Cubic In2AgZn from first principles

In2AgZn was built from Mg2AgZn (Fm-3m; itself made from Mg2AgCd by substitution) by replacing Mg by In.

How was it computed?
We optimised the atoms and lattice with plane-wave PBE, keeping the symmetry. For comparison we relaxed it with the machine-learned potential PET-OMAD-S and r2SCAN.

Computing times, on virtual CPUs of a shared Intel Xeon (Granite Rapids) server
Method | k-points | One run
PBE | 10×10×10 | 18 s on 1 CPU
r2SCAN | 10×10×10 | 18 s on 1 CPU
PET-OMAD-S | n/a | under 1 s on 1 CPU
One run is the wall time to compute the 4-atom cell from scratch, at fixed geometry with those k-points, plus any analysis of its bands, orbitals and charges, which differs between methods.

A machine-learned potential finds that this structure, once disturbed, distorts and gains at least 22 meV per atom. The density of states is a broadened average over interpolated bands, and can be 20% or more from the value at the Fermi level itself. The Fermi velocity is from interpolated bands, which at times puts it 10 to 20% too low.

Where are the atoms?
data_In2AgZn
_symmetry_space_group_name_H-M 'Fm-3m'
_symmetry_Int_Tables_number 225
_cell_length_a 7.06
_cell_length_b 7.06
_cell_length_c 7.06
_cell_angle_alpha 90
_cell_angle_beta 90
_cell_angle_gamma 90
loop_
_atom_site_label
_atom_site_fract_x
_atom_site_fract_y
_atom_site_fract_z
In1 0.25 0.25 0.25
Zn1 0 0 0
Ag1 0 0 0.5

What does the calculation predict?
Property | PBE | PET-OMAD-S | r2SCAN
Formation energy (eV/atom) | 0.094 | 0.096 | 0.133
Volume per atom (Å³) | 22.00 | 20.19 | 20.95
Density of states at E_F (states/eV per atom) | 0.40 | n/a | 0.39
Highest phonon at Γ (cm⁻¹) | 90 | 106 | 93
Mean Fermi velocity (10⁵ m/s) | 13.9 | n/a | 14.5

It has no band gap in PBE.

What is known of its stability?
At 0 K, PBE finds almost no stiffness against one strain. In PBE it is unstable against its elements.